Crystal record: CuCo3 (Cmmm)

This crystal was derived from IrCo3 (Cmmm; itself made from Co by substitution) by replacing Ir by Cu.

PBE: plane-wave DFT (VASP), gave the structure
MACE-MPA-0: machine-learned potential, relaxed for itself

Computing times, on virtual CPUs of a shared server
Method | k-points | One run
PBE (VASP) | 10×10×15 | 3.2 min on 2 CPUs
MACE-MPA-0 | n/a | under 1 s on 1 CPU
One run is the wall time to compute the 4-atom cell from scratch, at fixed geometry with those k-points, plus any analysis of its bands, orbitals and charges, which differs between methods.

The density of states is a broadened average over interpolated bands, and can be 20% or more from the value at the Fermi level itself. The Fermi velocity is from interpolated bands, which at times puts it 10 to 20% too low. Bulk CuCo3 was computed with parallel spins. At its relaxed geometry under PBE, the lower of two antiparallel starts ends about 105 meV per magnetic atom higher, and no other order was tried.

Property | PBE | MACE-MPA-0
Formation energy (eV/atom) | 0.119 | 0.118
Spin moment per atom (μB) | 1.24 | n/a
Volume per atom (Å³) | 11.14 | 11.17
Bulk modulus (GPa) | n/a | 197
Density of states at E_F (states/eV per atom) | 1.19 | n/a
Mean Fermi velocity (10⁵ m/s) | 2.6 | n/a

It has no band gap in PBE, and the states at the Fermi level are mainly Co d.

At 0 K, MACE-MPA-0 finds no imaginary vibration in a supercell of 64 atoms. In PBE it is unstable against its elements.

The crystal is orthorhombic (Cmmm). Its primitive cell in fractional coordinates:
a, b, c = 4.357, 4.357, 2.495 Å; α, β, γ = 90°, 90°, 109.8°
Co 0 0.5 0.5
Co 0.5 0.5 0
Co 0.5 0 0.5
Cu 0 0 0